Crystal record: WMo2Ge2Si4 (C2/m)

The starting structure is that of MoSi2 (I4/mmm), with 1/3 of the Mo replaced by W and 1/3 of the Si replaced by Ge in one ordered arrangement.

The geometry is from r2SCAN (VASP, 500 eV cutoff) under symmetry constraints. Values from PBEsol (VASP) and the machine-learned potential PET-MAD-S 1.6 follow a separate relaxation.

Computing times, on virtual CPUs of a shared Intel Xeon server
Method | k-points | One run
r2SCAN (VASP) | 9×9×9 | not given
r2SCAN (GPAW) | 9×9×9 | 10 min on 8 CPUs
PBEsol (VASP) | 9×9×9 | not given
MS-B86bl (VASP) | 9×9×9 | not given
PET-MAD-S 1.6 | n/a | under 1 s on 1 CPU
One run is the wall time to compute the 9-atom cell from scratch, at fixed geometry with those k-points, plus any analysis of its bands, orbitals and charges, which differs between methods.

The density of states is a broadened average over interpolated bands, and can be 20% or more from the value at the Fermi level itself.

Property | r2SCAN | PBEsol | PET-MAD-S 1.6
Formation energy (eV/atom) | −0.263 | −0.406 | −0.263
Volume per atom (Å³) | 13.95 | 13.84 | 13.86
Bulk modulus (GPa) | n/a | n/a | 186
Density of states at E_F (states/eV per atom) | 0.08 | 0.11 | n/a

It has no band gap in r2SCAN, and the states at the Fermi level are mainly Mo d and W d.

At 0 K, PET-MAD-S 1.6 finds no imaginary vibration in a supercell of 18 atoms.

data_WMo2Ge2Si4
_symmetry_space_group_name_H-M 'C2/m'
_symmetry_Int_Tables_number 12
_cell_length_a 12.556
_cell_length_b 3.248
_cell_length_c 7.932
_cell_angle_alpha 90
_cell_angle_beta 129.09
_cell_angle_gamma 90
loop_
_atom_site_label
_atom_site_fract_x
_atom_site_fract_y
_atom_site_fract_z
Si1 0.1667 0 0.5002
Si2 0.5041 0 0.1657
Ge1 0.1639 0 0.8279
Mo1 0.1651 0 0.17
W1 0 0.5 0.5